Relaxed structures: Ca3Hf3Al2C2

A uniaxial stress strained Ca3Hf3Al2C2 along [110]. Positive strain is tensile. The atoms and the rest of the lattice relaxed, so that the only stress is the imposed one.

Ca3Hf3Al2C2 (P-4m2), relaxed in RPBE (GPAW):
{"group": "P-4m2", "cell": {"a": 4.701, "c": 9.559}, "sites": [["Al", "1a", 0, 0, 0], ["Al", "1d", 0, 0, 0.5], ["C", "2f", 0.5, 0.5, 0.2701], ["Ca", "1b", 0.5, 0.5, 0], ["Ca", "2g", 0, 0.5, 0.2451], ["Hf", "1c", 0.5, 0.5, 0.5], ["Hf", "2g", 0, 0.5, 0.7357]]}

Ca3Hf3Al2C2 (P-4m2), -0.5% uniaxial strain along [110], relaxed in PBE (VASP):
{"group": "C222", "cell": {"a": 6.554, "b": 6.593, "c": 9.485}, "sites": [["Al", "2a", 0, 0, 0], ["Al", "2d", 0, 0, 0.5], ["C", "4j", 0, 0.5, 0.2705], ["Ca", "2b", 0, 0.5, 0], ["Ca", "4k", 0.25, 0.25, 0.2441], ["Hf", "2c", 0, 0.5, 0.5], ["Hf", "4k", 0.25, 0.25, 0.7358]]}

Ca3Hf3Al2C2 (P-4m2), +0.5% uniaxial strain along [110], relaxed in PBE (VASP):
{"group": "C222", "cell": {"a": 6.58, "b": 6.619, "c": 9.468}, "sites": [["Al", "2a", 0, 0, 0], ["Al", "2d", 0, 0, 0.5], ["C", "4j", 0, 0.5, 0.2701], ["Ca", "2b", 0, 0.5, 0], ["Ca", "4k", 0.25, 0.25, 0.7555], ["Hf", "2c", 0, 0.5, 0.5], ["Hf", "4k", 0.25, 0.25, 0.2642]]}

Ca3Hf3Al2C2 (P-4m2), +1% uniaxial strain along [110], relaxed in PBE (VASP):
{"group": "C222", "cell": {"a": 6.573, "b": 6.652, "c": 9.46}, "sites": [["Al", "2a", 0, 0, 0], ["Al", "2d", 0, 0, 0.5], ["C", "4j", 0, 0.5, 0.27], ["Ca", "2b", 0, 0.5, 0], ["Ca", "4k", 0.25, 0.25, 0.7554], ["Hf", "2c", 0, 0.5, 0.5], ["Hf", "4k", 0.25, 0.25, 0.2641]]}

Ca3Hf3Al2C2 (P-4m2), +1% uniaxial strain along [110], relaxed in RPBE (GPAW):
{"group": "C222", "cell": {"a": 6.636, "b": 6.715, "c": 9.542}, "sites": [["Al", "2a", 0, 0, 0], ["Al", "2d", 0, 0, 0.5], ["C", "4j", 0, 0.5, 0.2697], ["Ca", "2b", 0, 0.5, 0], ["Ca", "4k", 0.25, 0.25, 0.7545], ["Hf", "2c", 0, 0.5, 0.5], ["Hf", "4k", 0.25, 0.25, 0.2643]]}

Ca3Hf3Al2C2 (P-4m2), +1% uniaxial strain along [110], other dimensions held, relaxed in PBE (VASP):
{"group": "C222", "cell": {"a": 6.586, "b": 6.652, "c": 9.477}, "sites": [["Al", "2a", 0, 0, 0], ["Al", "2d", 0, 0, 0.5], ["C", "4j", 0, 0.5, 0.2702], ["Ca", "2b", 0, 0.5, 0], ["Ca", "4k", 0.25, 0.25, 0.7551], ["Hf", "2c", 0, 0.5, 0.5], ["Hf", "4k", 0.25, 0.25, 0.2644]]}
